Trigonal BeMn3Te4 from first principles

BeMn3Te4 was modelled from MgCd3Te4 (P3m1; itself made from CdTe by substitution) by replacing Mg by Be, then replacing Cd by Mn.

Our DFT code relaxed the cell in r2SCAN, with our DFT code's soft PAW datasets, plane waves to 500 eV, Gaussian smearing of 0.1 eV. That geometry also served for the hybrid HSE06 (VASP). A copy was also relaxed with PBEsol (our DFT code).

Computing times, on virtual CPUs of a shared AMD EPYC server
Method | k-points | One run
r2SCAN (our DFT code) | 10×10×3 | 2.5 min on 1 CPU
PBEsol (our DFT code) | 10×10×3 | 2 min on 1 CPU
r2SCAN+rVV10 (VASP) | 10×10×3 | not given
MGGAC (VASP) | 10×10×3 | not given
HSE06 (VASP) | 5×5×2 | not given
PBEsol+DMFT (w2dynamics) | 10×10×2 | not given
One run is the wall time to compute the 8-atom cell from scratch, at fixed geometry with those k-points, plus any analysis of its bands, orbitals and charges, which differs between methods. DMFT's k-points and times are for primitive cells, which can have fewer atoms, and one run covers its bands and all the iterations of its loop.

Spin-orbit coupling is left out of the properties listed below, though the crystal holds Te. The formation energy's elemental references include antiferromagnetic fcc Mn. Bulk BeMn3Te4 was computed with parallel spins. At its relaxed geometry under PBEsol, the lower of two antiparallel starts ends about 215 meV per magnetic atom lower, so the moment, gap and stability given are not the ground state's.

The crystal is trigonal, P3m1 (No. 156), with a = 4.348 Å, c = 14.604 Å. Its sites are Be 1b (1/3, 2/3, 0.0016); Mn 1c (2/3, 1/3, 0.2419), 1b (1/3, 2/3, 0.5025), 1c (2/3, 1/3, 0.7633); Te 1b (1/3, 2/3, 0.1697), 1c (2/3, 1/3, 0.4295), 1b (1/3, 2/3, 0.6902), 1c (2/3, 1/3, 0.9513).

At 0 K, r2SCAN finds no imaginary vibration at the zone centre.

Property | r2SCAN | HSE06 | PBEsol
Band gap (eV) | 0.68 | 1.62 | 0.00
Formation energy (eV/atom) | −0.480 | n/a | 0.071
Spin moment per atom (μB) | 1.88 | 1.87 | 1.83
Volume per atom (Å³) | 29.89 | n/a | 28.09
Bulk modulus (GPa) | n/a | n/a | 39

In r2SCAN the valence edge is mainly Te p; the conduction edge is mainly Mn d. Dynamical mean-field theory (PBEsol+DMFT in w2dynamics; U = 6 eV and J = 0.76 eV on Mn d; a static U of 2 eV on Te p) describes the paramagnet at 600 K. Such results depend on U and J, and a gap is typically 0.6 eV off. The paramagnet is an insulator, whose gap is set by a wide band with few states. It has a gap of about 1.8 eV and unscreened d moments of up to 4.8 μB.